Relaxed structures: Pt10PbSnSi2

One point defect at a time was put into Pt10PbSnSi2: Sn-on-Si antisite; Pt vacancy (site 4 of 4). The perfect cell has 28 atoms. Its lattice was held, and the atoms relaxed.

A neutral Sn-on-Si antisite in Pt10PbSnSi2 (Pmmm), 28-atom cell, relaxed in PBEsol (VASP):
{"group": "Fmm2", "cell": {"a": 7.937, "b": 14.166, "c": 15.907}, "sites": [["Pb", "8b", 0.25, 0.25, 0.001], ["Pt", "8c", 0, 0.1001, 0.2485], ["Pt", "8c", 0, 0.1005, 0.5011], ["Pt", "8c", 0, 0.1061, 0.7456], ["Pt", "8c", 0, 0.1091, 0.0059], ["Pt", "8c", 0, 0.2474, 0.8696], ["Pt", "8c", 0, 0.2499, 0.13], ["Pt", "16e", 0.2386, 0.1083, 0.373], ["Pt", "16e", 0.2497, 0.1004, 0.6265], ["Si", "4a", 0, 0, 0.1242], ["Si", "4a", 0, 0, 0.3753], ["Si", "4a", 0, 0, 0.6248], ["Sn", "4a", 0, 0, 0.8773], ["Sn", "8b", 0.25, 0.25, 0.2485]]}

A neutral Pt vacancy (site 4 of 4) in Pt10PbSnSi2 (Pmmm), 28-atom cell, relaxed in PBEsol (VASP):
{"group": "Fmm2", "cell": {"a": 7.937, "b": 15.907, "c": 14.166}, "sites": [["Pb", "8d", 0.2368, 0, 0.2589], ["Pt", "4a", 0, 0, 0.1012], ["Pt", "4a", 0, 0, 0.6002], ["Pt", "4a", 0, 0, 0.8998], ["Pt", "8c", 0, 0.1285, 0.7496], ["Pt", "8c", 0, 0.1326, 0.2486], ["Pt", "8c", 0, 0.2483, 0.5986], ["Pt", "8c", 0, 0.2488, 0.3996], ["Pt", "16e", 0.2474, 0.1269, 0.3988], ["Pt", "16e", 0.2498, 0.1243, 0.6006], ["Si", "8c", 0, 0.1212, 0.4979], ["Si", "8c", 0, 0.1252, 0.9999], ["Sn", "8b", 0.25, 0.25, 0.2479]]}
